Relaxed structures: Ag3Sn

Films of Ag3Sn with (100) faces were cut to different thicknesses. Each has the bulk's composition, and bare surfaces. The in-plane lattice was held at the bulk's, and all atoms relaxed.

The (100) surface of Ag3Sn (Pmmn), 4.9 Å film, relaxed in PBE (VASP):
8
Lattice="6.0583 0 0 0 5.2584 0 0 0 15.4379" pbc="T T F"
Sn 3.029 3.572 6.427
Ag 1.502 0.898 6.509
Ag 4.556 0.898 6.509
Ag 0 3.497 6.524
Ag 3.029 1.761 8.914
Ag 1.527 4.36 8.929
Ag 4.532 4.36 8.929
Sn 0 1.687 9.011
